Relaxed structures: In5GaAs3Sb3

In In5GaAs3Sb3, every Sb atom was replaced by P or Bi. Each began in the structure of In5GaAs3Sb3, and the atoms and the lattice relaxed within its symmetry.

In5GaAs3P3 (P3m1), relaxed in r2SCAN:
{"group": "P3m1", "cell": {"a": 4.197, "c": 20.571}, "sites": [["As", "1a", 0, 0, 0.5033], ["As", "1b", "1/3", "2/3", 0.6587], ["As", "1c", "2/3", "1/3", 0.8326], ["Ga", "1b", "1/3", "2/3", 0.5396], ["In", "1a", 0, 0, 0.3745], ["In", "1a", 0, 0, 0.8789], ["In", "1b", "1/3", "2/3", 0.0439], ["In", "1c", "2/3", "1/3", 0.2092], ["In", "1c", "2/3", "1/3", 0.7047], ["P", "1a", 0, 0, 0.003], ["P", "1b", "1/3", "2/3", 0.1682], ["P", "1c", "2/3", "1/3", 0.3335]]}

In5GaAs3P3 (P3m1), relaxed in PBEsol:
{"group": "P3m1", "cell": {"a": 4.183, "c": 20.506}, "sites": [["As", "1a", 0, 0, 0.503], ["As", "1b", "1/3", "2/3", 0.6584], ["As", "1c", "2/3", "1/3", 0.8327], ["Ga", "1b", "1/3", "2/3", 0.5387], ["In", "1a", 0, 0, 0.3742], ["In", "1a", 0, 0, 0.8796], ["In", "1b", "1/3", "2/3", 0.0443], ["In", "1c", "2/3", "1/3", 0.2092], ["In", "1c", "2/3", "1/3", 0.7049], ["P", "1a", 0, 0, 0.0034], ["P", "1b", "1/3", "2/3", 0.1684], ["P", "1c", "2/3", "1/3", 0.3333]]}

In5GaAs3Bi3 (P3m1), relaxed in PBEsol:
{"group": "P3m1", "cell": {"a": 4.465, "c": 22.163}, "sites": [["As", "1a", 0, 0, 0.5217], ["As", "1b", "1/3", "2/3", 0.6609], ["As", "1c", "2/3", "1/3", 0.8161], ["Bi", "1a", 0, 0, 0.9824], ["Bi", "1b", "1/3", "2/3", 0.1655], ["Bi", "1c", "2/3", "1/3", 0.3489], ["Ga", "1b", "1/3", "2/3", 0.5495], ["In", "1a", 0, 0, 0.4034], ["In", "1a", 0, 0, 0.8507], ["In", "1b", "1/3", "2/3", 0.0353], ["In", "1c", "2/3", "1/3", 0.2195], ["In", "1c", "2/3", "1/3", 0.6961]]}

In5GaAs3Bi3 (P3m1), held on the lattice of In5GaAs3Sb3, relaxed in r2SCAN:
{"group": "P3m1", "cell": {"a": 4.433, "c": 21.761}, "sites": [["As", "1a", 0, 0, 0.5218], ["As", "1b", "1/3", "2/3", 0.6613], ["As", "1c", "2/3", "1/3", 0.8167], ["Bi", "1a", 0, 0, 0.9828], ["Bi", "1b", "1/3", "2/3", 0.1658], ["Bi", "1c", "2/3", "1/3", 0.349], ["Ga", "1b", "1/3", "2/3", 0.5493], ["In", "1a", 0, 0, 0.4023], ["In", "1a", 0, 0, 0.8509], ["In", "1b", "1/3", "2/3", 0.0351], ["In", "1c", "2/3", "1/3", 0.2189], ["In", "1c", "2/3", "1/3", 0.696]]}

In5GaAs3Bi3 (P3m1), held on the lattice of In5GaAs3Sb3, relaxed in PBEsol:
{"group": "P3m1", "cell": {"a": 4.413, "c": 21.656}, "sites": [["As", "1a", 0, 0, 0.5233], ["As", "1b", "1/3", "2/3", 0.6613], ["As", "1c", "2/3", "1/3", 0.8163], ["Bi", "1a", 0, 0, 0.982], ["Bi", "1b", "1/3", "2/3", 0.1655], ["Bi", "1c", "2/3", "1/3", 0.3494], ["Ga", "1b", "1/3", "2/3", 0.5487], ["In", "1a", 0, 0, 0.4038], ["In", "1a", 0, 0, 0.8498], ["In", "1b", "1/3", "2/3", 0.035], ["In", "1c", "2/3", "1/3", 0.2195], ["In", "1c", "2/3", "1/3", 0.6953]]}
